Relaxed structures: Cd8Se3Te5

A uniaxial stress strained Cd8Se3Te5 along [010]. Positive strain is tensile. Indices refer to the conventional cell of the ordered crystal (Pm). On the cubic axes of the simpler crystal in which Se and Te aren't told apart, [010] is of the type <110>. The atoms and the rest of the lattice relaxed, so that the only stress is the imposed one.

Cd8Se3Te5 (Pm), relaxed in PBE (CP2K):
{"group": "Pm", "cell": {"a": 7.938, "b": 4.587, "c": 15.196, "beta": 100.08}, "sites": [["Cd", "1a", 0.2527, 0, 0.7594], ["Cd", "1a", 0.4988, 0, 0.4924], ["Cd", "1a", 0.7375, 0, 0.251], ["Cd", "1a", 0.9984, 0, 0.9921], ["Cd", "1b", 0.0001, 0.5, 0.5033], ["Cd", "1b", 0.2626, 0.5, 0.2528], ["Cd", "1b", 0.4976, 0.5, 0.9894], ["Cd", "1b", 0.7516, 0.5, 0.7589], ["Se", "1a", 0.4358, 0, 0.3116], ["Se", "1a", 0.9365, 0, 0.8116], ["Se", "1b", 0.4361, 0.5, 0.8104], ["Te", "1a", 0.1933, 0, 0.5678], ["Te", "1a", 0.6855, 0, 0.0593], ["Te", "1b", 0.19, 0.5, 0.0609], ["Te", "1b", 0.6849, 0.5, 0.5661], ["Te", "1b", 0.9385, 0.5, 0.313]]}

Cd8Se3Te5 (Pm), -1.2% uniaxial strain along [010], relaxed in r2SCAN (VASP):
{"group": "Pm", "cell": {"a": 7.881, "b": 4.475, "c": 15.032, "beta": 99.66}, "sites": [["Cd", "1a", 0.2531, 0, 0.7593], ["Cd", "1a", 0.4973, 0, 0.4922], ["Cd", "1a", 0.7365, 0, 0.2504], ["Cd", "1a", 0.997, 0, 0.9919], ["Cd", "1b", 0.2622, 0.5, 0.2529], ["Cd", "1b", 0.4955, 0.5, 0.9888], ["Cd", "1b", 0.7526, 0.5, 0.7588], ["Cd", "1b", 0.9985, 0.5, 0.5029], ["Se", "1a", 0.4367, 0, 0.3119], ["Se", "1a", 0.9384, 0, 0.8118], ["Se", "1b", 0.4379, 0.5, 0.8103], ["Te", "1a", 0.1936, 0, 0.5682], ["Te", "1a", 0.6856, 0, 0.0593], ["Te", "1b", 0.1903, 0.5, 0.0614], ["Te", "1b", 0.6854, 0.5, 0.5668], ["Te", "1b", 0.9393, 0.5, 0.3131]]}

Cd8Se3Te5 (Pm), -1.2% uniaxial strain along [010], relaxed in LDA (VASP):
{"group": "Pm", "cell": {"a": 7.724, "b": 4.388, "c": 14.733, "beta": 99.7}, "sites": [["Cd", "1a", 0.2521, 0, 0.7594], ["Cd", "1a", 0.4976, 0, 0.4919], ["Cd", "1a", 0.7367, 0, 0.2505], ["Cd", "1a", 0.9975, 0, 0.9918], ["Cd", "1b", 0.2619, 0.5, 0.2527], ["Cd", "1b", 0.4963, 0.5, 0.989], ["Cd", "1b", 0.7514, 0.5, 0.7588], ["Cd", "1b", 0.9988, 0.5, 0.503], ["Se", "1a", 0.4365, 0, 0.3117], ["Se", "1a", 0.9375, 0, 0.8115], ["Se", "1b", 0.4371, 0.5, 0.8102], ["Te", "1a", 0.1943, 0, 0.5683], ["Te", "1a", 0.6864, 0, 0.0596], ["Te", "1b", 0.1908, 0.5, 0.0615], ["Te", "1b", 0.6855, 0.5, 0.5668], ["Te", "1b", 0.9395, 0.5, 0.3133]]}

Cd8Se3Te5 (Pm), -1.2% uniaxial strain along [010], relaxed in PBE (CP2K):
{"group": "Pm", "cell": {"a": 7.977, "b": 4.532, "c": 15.221, "beta": 99.73}, "sites": [["Cd", "1a", 0.2521, 0, 0.759], ["Cd", "1a", 0.4982, 0, 0.4922], ["Cd", "1a", 0.7366, 0, 0.2508], ["Cd", "1a", 0.9974, 0, 0.9919], ["Cd", "1b", 0.2617, 0.5, 0.2525], ["Cd", "1b", 0.4967, 0.5, 0.9893], ["Cd", "1b", 0.7509, 0.5, 0.7586], ["Cd", "1b", 0.9993, 0.5, 0.5029], ["Se", "1a", 0.4365, 0, 0.3119], ["Se", "1a", 0.9372, 0, 0.8119], ["Se", "1b", 0.4368, 0.5, 0.8108], ["Te", "1a", 0.1942, 0, 0.568], ["Te", "1a", 0.6864, 0, 0.0597], ["Te", "1b", 0.1907, 0.5, 0.0611], ["Te", "1b", 0.6861, 0.5, 0.5664], ["Te", "1b", 0.9392, 0.5, 0.3132]]}

Cd8Se3Te5 (Pm), -2.4% uniaxial strain along [010], relaxed in r2SCAN (VASP):
{"group": "Pm", "cell": {"a": 7.924, "b": 4.421, "c": 15.053, "beta": 99.27}, "sites": [["Cd", "1a", 0.2528, 0, 0.759], ["Cd", "1a", 0.4959, 0, 0.492], ["Cd", "1a", 0.7358, 0, 0.25], ["Cd", "1a", 0.996, 0, 0.9915], ["Cd", "1b", 0.2615, 0.5, 0.2526], ["Cd", "1b", 0.4943, 0.5, 0.9886], ["Cd", "1b", 0.7522, 0.5, 0.7585], ["Cd", "1b", 0.997, 0.5, 0.5024], ["Se", "1a", 0.4379, 0, 0.3123], ["Se", "1a", 0.9396, 0, 0.812], ["Se", "1b", 0.4392, 0.5, 0.8107], ["Te", "1a", 0.194, 0, 0.5685], ["Te", "1a", 0.6865, 0, 0.0596], ["Te", "1b", 0.191, 0.5, 0.0618], ["Te", "1b", 0.686, 0.5, 0.5671], ["Te", "1b", 0.9403, 0.5, 0.3133]]}

Cd8Se3Te5 (Pm), -2.4% uniaxial strain along [010], relaxed in LDA (VASP):
{"group": "Pm", "cell": {"a": 7.767, "b": 4.335, "c": 14.757, "beta": 99.3}, "sites": [["Cd", "1a", 0.2518, 0, 0.7591], ["Cd", "1a", 0.4962, 0, 0.4918], ["Cd", "1a", 0.736, 0, 0.25], ["Cd", "1a", 0.9962, 0, 0.9914], ["Cd", "1b", 0.2614, 0.5, 0.2525], ["Cd", "1b", 0.4947, 0.5, 0.9888], ["Cd", "1b", 0.751, 0.5, 0.7585], ["Cd", "1b", 0.9974, 0.5, 0.5024], ["Se", "1a", 0.4379, 0, 0.3121], ["Se", "1a", 0.9388, 0, 0.8117], ["Se", "1b", 0.4385, 0.5, 0.8106], ["Te", "1a", 0.1946, 0, 0.5687], ["Te", "1a", 0.6872, 0, 0.0599], ["Te", "1b", 0.1913, 0.5, 0.0619], ["Te", "1b", 0.6863, 0.5, 0.5671], ["Te", "1b", 0.9407, 0.5, 0.3134]]}

Cd8Se3Te5 (Pm), -2.4% uniaxial strain along [010], relaxed in PBE (CP2K):
{"group": "Pm", "cell": {"a": 8.02, "b": 4.476, "c": 15.243, "beta": 99.33}, "sites": [["Cd", "1a", 0.2527, 0, 0.7588], ["Cd", "1a", 0.4963, 0, 0.492], ["Cd", "1a", 0.7357, 0, 0.2503], ["Cd", "1a", 0.996, 0, 0.9916], ["Cd", "1b", 0.2613, 0.5, 0.2524], ["Cd", "1b", 0.4949, 0.5, 0.9888], ["Cd", "1b", 0.7519, 0.5, 0.7584], ["Cd", "1b", 0.9974, 0.5, 0.5024], ["Se", "1a", 0.4376, 0, 0.3122], ["Se", "1a", 0.9392, 0, 0.8121], ["Se", "1b", 0.4388, 0.5, 0.8109], ["Te", "1a", 0.1942, 0, 0.5683], ["Te", "1a", 0.6867, 0, 0.0598], ["Te", "1b", 0.1911, 0.5, 0.0616], ["Te", "1b", 0.6862, 0.5, 0.5669], ["Te", "1b", 0.9402, 0.5, 0.3134]]}

Cd8Se3Te5 (Pm), -3.6% uniaxial strain along [010], relaxed in r2SCAN (VASP):
{"group": "Pm", "cell": {"a": 7.965, "b": 4.367, "c": 15.077, "beta": 98.89}, "sites": [["Cd", "1a", 0.2523, 0, 0.7586], ["Cd", "1a", 0.4946, 0, 0.4918], ["Cd", "1a", 0.735, 0, 0.2497], ["Cd", "1a", 0.995, 0, 0.9913], ["Cd", "1b", 0.2607, 0.5, 0.2523], ["Cd", "1b", 0.4934, 0.5, 0.9882], ["Cd", "1b", 0.7519, 0.5, 0.7583], ["Cd", "1b", 0.9954, 0.5, 0.502], ["Se", "1a", 0.4389, 0, 0.3126], ["Se", "1a", 0.9408, 0, 0.8123], ["Se", "1b", 0.4404, 0.5, 0.8109], ["Te", "1a", 0.1944, 0, 0.5688], ["Te", "1a", 0.6874, 0, 0.06], ["Te", "1b", 0.192, 0.5, 0.0621], ["Te", "1b", 0.6866, 0.5, 0.5675], ["Te", "1b", 0.9413, 0.5, 0.3136]]}

Cd8Se3Te5 (Pm), -3.6% uniaxial strain along [010], relaxed in LDA (VASP):
{"group": "Pm", "cell": {"a": 7.808, "b": 4.282, "c": 14.785, "beta": 98.94}, "sites": [["Cd", "1a", 0.2522, 0, 0.7587], ["Cd", "1a", 0.4945, 0, 0.4915], ["Cd", "1a", 0.735, 0, 0.2496], ["Cd", "1a", 0.9949, 0, 0.9911], ["Cd", "1b", 0.2603, 0.5, 0.2523], ["Cd", "1b", 0.4933, 0.5, 0.9883], ["Cd", "1b", 0.7517, 0.5, 0.7584], ["Cd", "1b", 0.9952, 0.5, 0.5021], ["Se", "1a", 0.4388, 0, 0.3124], ["Se", "1a", 0.941, 0, 0.8121], ["Se", "1b", 0.4406, 0.5, 0.8108], ["Te", "1a", 0.1948, 0, 0.5688], ["Te", "1a", 0.6878, 0, 0.0602], ["Te", "1b", 0.192, 0.5, 0.0623], ["Te", "1b", 0.6864, 0.5, 0.5677], ["Te", "1b", 0.9415, 0.5, 0.3138]]}

Cd8Se3Te5 (Pm), -3.6% uniaxial strain along [010], relaxed in PBE (CP2K):
{"group": "Pm", "cell": {"a": 8.06, "b": 4.421, "c": 15.269, "beta": 98.98}, "sites": [["Cd", "1a", 0.2521, 0, 0.7585], ["Cd", "1a", 0.4953, 0, 0.4918], ["Cd", "1a", 0.735, 0, 0.25], ["Cd", "1a", 0.995, 0, 0.9913], ["Cd", "1b", 0.2606, 0.5, 0.2521], ["Cd", "1b", 0.4937, 0.5, 0.9885], ["Cd", "1b", 0.7515, 0.5, 0.7583], ["Cd", "1b", 0.996, 0.5, 0.502], ["Se", "1a", 0.4386, 0, 0.3126], ["Se", "1a", 0.9403, 0, 0.8124], ["Se", "1b", 0.4399, 0.5, 0.8112], ["Te", "1a", 0.1948, 0, 0.5686], ["Te", "1a", 0.6875, 0, 0.0601], ["Te", "1b", 0.1918, 0.5, 0.0619], ["Te", "1b", 0.6869, 0.5, 0.5673], ["Te", "1b", 0.9411, 0.5, 0.3136]]}

Cd8Se3Te5 (Pm), -3.6% uniaxial strain along [010], other dimensions held, relaxed in r2SCAN (VASP):
{"group": "Pm", "cell": {"a": 7.838, "b": 4.367, "c": 15.01, "beta": 100.09}, "sites": [["Cd", "1a", 0.2508, 0, 0.7589], ["Cd", "1a", 0.4949, 0, 0.4913], ["Cd", "1a", 0.7342, 0, 0.2497], ["Cd", "1a", 0.9956, 0, 0.991], ["Cd", "1b", 0.2599, 0.5, 0.2522], ["Cd", "1b", 0.4941, 0.5, 0.9881], ["Cd", "1b", 0.7504, 0.5, 0.7583], ["Cd", "1b", 0.9962, 0.5, 0.5023], ["Se", "1a", 0.4383, 0, 0.3124], ["Se", "1a", 0.9398, 0, 0.8121], ["Se", "1b", 0.4395, 0.5, 0.8107], ["Te", "1a", 0.1961, 0, 0.5692], ["Te", "1a", 0.6887, 0, 0.0602], ["Te", "1b", 0.1931, 0.5, 0.0622], ["Te", "1b", 0.6871, 0.5, 0.5676], ["Te", "1b", 0.9414, 0.5, 0.3139]]}

Cd8Se3Te5 (Pm), -3.6% uniaxial strain along [010], other dimensions held, relaxed in LDA (VASP):
{"group": "Pm", "cell": {"a": 7.682, "b": 4.282, "c": 14.71, "beta": 100.12}, "sites": [["Cd", "1a", 0.2501, 0, 0.759], ["Cd", "1a", 0.4954, 0, 0.491], ["Cd", "1a", 0.7343, 0, 0.2497], ["Cd", "1a", 0.9956, 0, 0.9909], ["Cd", "1b", 0.2596, 0.5, 0.2522], ["Cd", "1b", 0.4941, 0.5, 0.9881], ["Cd", "1b", 0.7497, 0.5, 0.7584], ["Cd", "1b", 0.9967, 0.5, 0.5024], ["Se", "1a", 0.4381, 0, 0.3121], ["Se", "1a", 0.9392, 0, 0.8118], ["Se", "1b", 0.4389, 0.5, 0.8105], ["Te", "1a", 0.197, 0, 0.5693], ["Te", "1a", 0.689, 0, 0.0604], ["Te", "1b", 0.1933, 0.5, 0.0623], ["Te", "1b", 0.6874, 0.5, 0.5678], ["Te", "1b", 0.9415, 0.5, 0.314]]}

Cd8Se3Te5 (Pm), -3.6% uniaxial strain along [010], other dimensions held, relaxed in PBE (CP2K):
{"group": "Pm", "cell": {"a": 7.938, "b": 4.421, "c": 15.196, "beta": 100.08}, "sites": [["Cd", "1a", 0.2506, 0, 0.7588], ["Cd", "1a", 0.4957, 0, 0.4914], ["Cd", "1a", 0.7343, 0, 0.25], ["Cd", "1a", 0.9956, 0, 0.9912], ["Cd", "1b", 0.26, 0.5, 0.2521], ["Cd", "1b", 0.4945, 0.5, 0.9882], ["Cd", "1b", 0.7501, 0.5, 0.7583], ["Cd", "1b", 0.9969, 0.5, 0.5023], ["Se", "1a", 0.438, 0, 0.3123], ["Se", "1a", 0.9391, 0, 0.8122], ["Se", "1b", 0.4388, 0.5, 0.8108], ["Te", "1a", 0.1963, 0, 0.569], ["Te", "1a", 0.6885, 0, 0.0603], ["Te", "1b", 0.193, 0.5, 0.062], ["Te", "1b", 0.6875, 0.5, 0.5674], ["Te", "1b", 0.9411, 0.5, 0.3138]]}
